Relaxed structures: HfZrC2

One point defect at a time was put into HfZrC2: Zr vacancy; Hf vacancy; Zr-on-Hf antisite. The perfect cell has 32 atoms. Its lattice was held, and the atoms relaxed.

A neutral Zr vacancy in HfZrC2 (P4/mmm), 32-atom cell, relaxed in PBE (VASP):
{"group": "I4/mmm", "cell": {"a": 9.358, "c": 9.355}, "sites": [["C", "4d", 0, 0.5, 0.25], ["C", "4e", 0, 0, 0.2592], ["C", "8f", 0.25, 0.25, 0.25], ["C", "8i", 0, 0.2599, 0], ["C", "8j", 0, 0.2499, 0.5], ["Hf", "16n", 0, 0.2481, 0.2481], ["Zr", "2b", 0, 0, 0.5], ["Zr", "4c", 0, 0.5, 0], ["Zr", "8h", 0.248, 0.248, 0]]}

A neutral Hf vacancy in HfZrC2 (P4/mmm), 32-atom cell, relaxed in PBE (VASP):
{"group": "I4/mmm", "cell": {"a": 9.358, "c": 9.355}, "sites": [["C", "4d", 0, 0.5, 0.25], ["C", "4e", 0, 0, 0.2623], ["C", "8f", 0.25, 0.25, 0.25], ["C", "8i", 0, 0.2616, 0], ["C", "8j", 0, 0.2501, 0.5], ["Hf", "2b", 0, 0, 0.5], ["Hf", "4c", 0, 0.5, 0], ["Hf", "8h", 0.2483, 0.2483, 0], ["Zr", "16n", 0, 0.2481, 0.248]]}

A neutral Zr-on-Hf antisite in HfZrC2 (P4/mmm), 32-atom cell, relaxed in PBE (VASP):
{"group": "I4/mmm", "cell": {"a": 9.358, "c": 9.355}, "sites": [["C", "4d", 0, 0.5, 0.25], ["C", "4e", 0, 0, 0.2514], ["C", "8f", 0.25, 0.25, 0.25], ["C", "8i", 0, 0.2514, 0], ["C", "8j", 0, 0.25, 0.5], ["Hf", "2b", 0, 0, 0.5], ["Hf", "4c", 0, 0.5, 0], ["Hf", "8h", 0.2498, 0.2498, 0.5], ["Zr", "2a", 0, 0, 0], ["Zr", "16n", 0, 0.2502, 0.2501]]}
